Relaxed structures: ScCuIn

One point defect at a time was put into ScCuIn: Cu vacancy; In vacancy; Sc interstitial. The perfect cell has 36 atoms. Its lattice was held, and the atoms relaxed.

A neutral Cu vacancy in ScCuIn (P63/mmc), 36-atom cell, relaxed in r2SCAN:
{"group": "P-62m", "cell": {"a": 7.794, "c": 12.795}, "sites": [["Cu", "1b", 0, 0, 0.5], ["Cu", "2c", "1/3", "2/3", 0], ["Cu", "2d", "1/3", "2/3", 0.5], ["Cu", "6i", 0, 0.3311, 0.2346], ["In", "2e", 0, 0, 0.2622], ["In", "3f", 0, 0.3199, 0], ["In", "3g", 0, 0.3316, 0.5], ["In", "4h", "1/3", "2/3", 0.259], ["Sc", "6i", 0, 0.6613, 0.1265], ["Sc", "6i", 0, 0.6638, 0.3752]]}

A neutral Cu vacancy in ScCuIn (P63/mmc), 36-atom cell, relaxed in PBEsol:
{"group": "P-62m", "cell": {"a": 7.772, "c": 12.489}, "sites": [["Cu", "1b", 0, 0, 0.5], ["Cu", "2c", "1/3", "2/3", 0], ["Cu", "2d", "1/3", "2/3", 0.5], ["Cu", "6i", 0, 0.3313, 0.2358], ["In", "2e", 0, 0, 0.2593], ["In", "3f", 0, 0.3161, 0], ["In", "3g", 0, 0.3324, 0.5], ["In", "4h", "1/3", "2/3", 0.2596], ["Sc", "6i", 0, 0.6588, 0.1271], ["Sc", "6i", 0, 0.6653, 0.3756]]}

A neutral In vacancy in ScCuIn (P63/mmc), 36-atom cell, relaxed in r2SCAN:
{"group": "P-62m", "cell": {"a": 7.794, "c": 12.795}, "sites": [["Cu", "2e", 0, 0, 0.2723], ["Cu", "3f", 0, 0.3305, 0], ["Cu", "3g", 0, 0.3339, 0.5], ["Cu", "4h", "1/3", "2/3", 0.265], ["In", "1b", 0, 0, 0.5], ["In", "2c", "1/3", "2/3", 0], ["In", "2d", "1/3", "2/3", 0.5], ["In", "6i", 0, 0.3426, 0.2365], ["Sc", "6i", 0, 0.6691, 0.3722], ["Sc", "6i", 0, 0.6992, 0.1187]]}

A neutral In vacancy in ScCuIn (P63/mmc), 36-atom cell, relaxed in PBEsol:
{"group": "P-62m", "cell": {"a": 7.772, "c": 12.489}, "sites": [["Cu", "2e", 0, 0, 0.2711], ["Cu", "3f", 0, 0.3303, 0], ["Cu", "3g", 0, 0.3341, 0.5], ["Cu", "4h", "1/3", "2/3", 0.2619], ["In", "1b", 0, 0, 0.5], ["In", "2c", "1/3", "2/3", 0], ["In", "2d", "1/3", "2/3", 0.5], ["In", "6i", 0, 0.3424, 0.2383], ["Sc", "6i", 0, 0.6695, 0.3722], ["Sc", "6i", 0, 0.6983, 0.1193]]}

A neutral Sc interstitial in ScCuIn (P63/mmc), 36-atom cell, relaxed in r2SCAN:
{"group": "P31m", "cell": {"a": 7.794, "c": 12.795}, "sites": [["Cu", "1a", 0, 0, 0.4508], ["Cu", "1a", 0, 0, 0.8489], ["Cu", "2b", "1/3", "2/3", 0.3955], ["Cu", "2b", "1/3", "2/3", 0.8843], ["Cu", "3c", 0, 0.6692, 0.6257], ["Cu", "3c", 0, 0.6888, 0.1449], ["In", "1a", 0, 0, 0.0473], ["In", "1a", 0, 0, 0.6477], ["In", "2b", "1/3", "2/3", 0.1144], ["In", "2b", "1/3", "2/3", 0.6267], ["In", "3c", 0, 0.6757, 0.872], ["In", "3c", 0, 0.6815, 0.3789], ["Sc", "1a", 0, 0, 0.2557], ["Sc", "3c", 0, 0.3461, 0.5038], ["Sc", "3c", 0, 0.3463, 0.7511], ["Sc", "3c", 0, 0.3591, 0.9994], ["Sc", "3c", 0, 0.3792, 0.2518]]}

A neutral Sc interstitial in ScCuIn (P63/mmc), 36-atom cell, relaxed in PBEsol:
{"group": "P31m", "cell": {"a": 7.772, "c": 12.489}, "sites": [["Cu", "1a", 0, 0, 0.4516], ["Cu", "1a", 0, 0, 0.8489], ["Cu", "2b", "1/3", "2/3", 0.3924], ["Cu", "2b", "1/3", "2/3", 0.8785], ["Cu", "3c", 0, 0.6695, 0.6229], ["Cu", "3c", 0, 0.6881, 0.1439], ["In", "1a", 0, 0, 0.0475], ["In", "1a", 0, 0, 0.6489], ["In", "2b", "1/3", "2/3", 0.1157], ["In", "2b", "1/3", "2/3", 0.6312], ["In", "3c", 0, 0.6752, 0.8739], ["In", "3c", 0, 0.6811, 0.3792], ["Sc", "1a", 0, 0, 0.2563], ["Sc", "3c", 0, 0.3449, 0.7521], ["Sc", "3c", 0, 0.3457, 0.5046], ["Sc", "3c", 0, 0.3574, 0], ["Sc", "3c", 0, 0.3769, 0.2521]]}
